Relaxed structures: MgSnO2

Sheets with different numbers of (001) layers were taken from layered MgSnO2, stacked as in the bulk. Indices refer to the conventional cell of the ordered crystal (Pmm2). Each sheet stands free in vacuum, and its atoms and in-plane lattice relaxed.

MgSnO2 (Pmm2), relaxed in LDA (VASP):
{"group": "Pmm2", "cell": {"a": 3.737, "b": 11.399, "c": 4.56}, "sites": [["Mg", "1a", 0, 0, 0.9476], ["Mg", "2h", 0.5, 0.1739, 0.8842], ["O", "1b", 0, 0.5, 0.0373], ["O", "1c", 0.5, 0, 0.8127], ["O", "2g", 0, 0.1667, 0.0276], ["O", "2h", 0.5, 0.3372, 0.0275], ["Sn", "1d", 0.5, 0.5, 0.7806], ["Sn", "2g", 0, 0.3311, 0.2716]]}

MgSnO2 (Pmm2), relaxed in SCAN+rVV10 (VASP):
{"group": "Pmm2", "cell": {"a": 3.745, "b": 11.477, "c": 4.643}, "sites": [["Mg", "1a", 0, 0, 0.9391], ["Mg", "2h", 0.5, 0.1733, 0.8849], ["O", "1b", 0, 0.5, 0.0457], ["O", "1c", 0.5, 0, 0.8063], ["O", "2g", 0, 0.1653, 0.0259], ["O", "2h", 0.5, 0.3361, 0.0285], ["Sn", "1d", 0.5, 0.5, 0.7901], ["Sn", "2g", 0, 0.3287, 0.2701]]}

A sheet of MgSnO2 (Pmm2), 1 layer, relaxed in r2SCAN+rVV10 (our DFT code):
12
Lattice="11.2621 0 0 0 3.8897 0 0 0 15.2587" pbc="T T F"
Sn 3.825 0 6.562
Sn 7.437 0 6.562
O 3.861 1.945 7.643
O 7.401 1.945 7.643
O 1.928 0 7.708
O 9.334 0 7.708
O 5.631 0 7.815
Mg 0 0 8.08
Mg 1.962 1.945 8.129
Mg 9.3 1.945 8.129
O 0 1.945 8.502
Sn 5.631 1.945 8.882

A sheet of MgSnO2 (Pmm2), 1 layer, relaxed in rVV10 (our DFT code):
12
Lattice="11.6926 0 0 0 3.8819 0 0 0 15.2587" pbc="T T F"
Sn 3.964 0 6.574
Sn 7.728 0 6.574
O 1.937 0 7.609
O 9.755 0 7.609
O 5.846 0 7.816
O 3.95 1.941 7.751
O 7.742 1.941 7.751
Mg 0 0 8.008
Mg 1.995 1.941 8.108
Mg 9.698 1.941 8.108
O 0 1.941 8.5
Sn 5.846 1.941 8.958

A sheet of MgSnO2 (Pmm2), 1 layer, relaxed in LDA (VASP):
12
Lattice="11.2801 0 0 0 3.8466 0 0 0 15.2587" pbc="T T F"
Sn 3.857 0 6.597
Sn 7.424 0 6.597
O 1.924 0 7.662
O 9.356 0 7.662
O 3.864 1.923 7.699
O 7.416 1.923 7.699
O 5.64 0 7.871
Mg 0 0 7.994
Mg 1.956 1.923 8.104
Mg 9.324 1.923 8.104
O 0 1.923 8.433
Sn 5.64 1.923 8.943

A sheet of MgSnO2 (Pmm2), 1 layer, relaxed in SCAN+rVV10 (VASP):
12
Lattice="11.2619 0 0 0 3.876 0 0 0 15.2587" pbc="T T F"
Sn 3.823 0 6.553
Sn 7.439 0 6.553
O 1.915 0 7.7
O 9.346 0 7.7
O 3.852 1.938 7.651
O 7.41 1.938 7.651
O 5.631 0 7.809
Mg 0 0 8.099
Mg 1.954 1.938 8.12
Mg 9.308 1.938 8.12
O 0 1.938 8.518
Sn 5.631 1.938 8.89

A sheet of MgSnO2 (Pmm2), 2 layers, relaxed in r2SCAN+rVV10 (our DFT code):
24
Lattice="11.3435 0 0 0 3.8368 0 0 0 20.0182" pbc="T T F"
Sn 3.772 0 6.551
Sn 7.571 0 6.551
O 1.894 0 7.718
O 5.672 0 7.722
O 9.45 0 7.718
O 3.852 1.918 7.662
O 7.492 1.918 7.662
Mg 0 0 8.193
Mg 1.978 1.918 8.264
Mg 9.366 1.918 8.264
O 0 1.918 8.726
Sn 5.672 1.918 8.799
Sn 3.793 0 11.254
Sn 7.551 0 11.254
O 5.672 0 12.391
O 3.853 1.918 12.357
O 7.49 1.918 12.357
O 1.922 0 12.462
O 9.422 0 12.462
Mg 0 0 12.828
Mg 1.963 1.918 12.912
Mg 9.381 1.918 12.912
O 0 1.918 13.308
Sn 5.672 1.918 13.517

A sheet of MgSnO2 (Pmm2), 2 layers, relaxed in rVV10 (our DFT code):
24
Lattice="11.6907 0 0 0 3.8706 0 0 0 20.0182" pbc="T T F"
Sn 3.866 0 6.5
Sn 7.825 0 6.5
O 5.845 0 7.632
O 1.907 0 7.672
O 9.784 0 7.672
O 3.92 1.935 7.662
O 7.77 1.935 7.662
Mg 0 0 8.189
Mg 2 1.935 8.202
Mg 9.691 1.935 8.202
O 0 1.935 8.701
Sn 5.845 1.935 8.783
Sn 3.922 0 11.308
Sn 7.768 0 11.308
O 1.926 0 12.406
O 9.764 0 12.406
O 5.845 0 12.476
O 3.934 1.935 12.483
O 7.757 1.935 12.483
Mg 0 0 12.816
Mg 1.986 1.935 12.904
Mg 9.705 1.935 12.904
O 0 1.935 13.328
Sn 5.845 1.935 13.645

A sheet of MgSnO2 (Pmm2), 2 layers, relaxed in LDA (VASP):
24
Lattice="11.3696 0 0 0 3.7941 0 0 0 20.0182" pbc="T T F"
Sn 3.8 0 6.636
Sn 7.569 0 6.636
O 1.899 0 7.75
O 9.471 0 7.75
O 5.685 0 7.809
O 3.857 1.897 7.764
O 7.513 1.897 7.764
Mg 0 0 8.161
Mg 1.974 1.897 8.305
Mg 9.396 1.897 8.305
O 0 1.897 8.701
Sn 5.685 1.897 8.903
Sn 3.836 0 11.237
Sn 7.534 0 11.237
O 1.916 0 12.345
O 9.453 0 12.345
O 5.685 0 12.409
O 3.859 1.897 12.37
O 7.51 1.897 12.37
Mg 0 0 12.674
Mg 1.956 1.897 12.828
Mg 9.413 1.897 12.828
O 0 1.897 13.181
Sn 5.685 1.897 13.535

A sheet of MgSnO2 (Pmm2), 2 layers, relaxed in SCAN+rVV10 (VASP):
24
Lattice="11.3416 0 0 0 3.8261 0 0 0 20.0182" pbc="T T F"
Sn 3.763 0 6.549
Sn 7.579 0 6.549
O 1.882 0 7.727
O 5.671 0 7.709
O 9.46 0 7.727
O 3.838 1.913 7.671
O 7.503 1.913 7.671
Mg 0 0 8.223
Mg 1.967 1.913 8.261
Mg 9.375 1.913 8.261
O 0 1.913 8.739
Sn 5.671 1.913 8.798
Sn 3.791 0 11.239
Sn 7.551 0 11.239
O 1.908 0 12.449
O 5.671 0 12.386
O 9.434 0 12.449
O 3.845 1.913 12.36
O 7.497 1.913 12.36
Mg 0 0 12.848
Mg 1.954 1.913 12.894
Mg 9.387 1.913 12.894
O 0 1.913 13.317
Sn 5.671 1.913 13.525
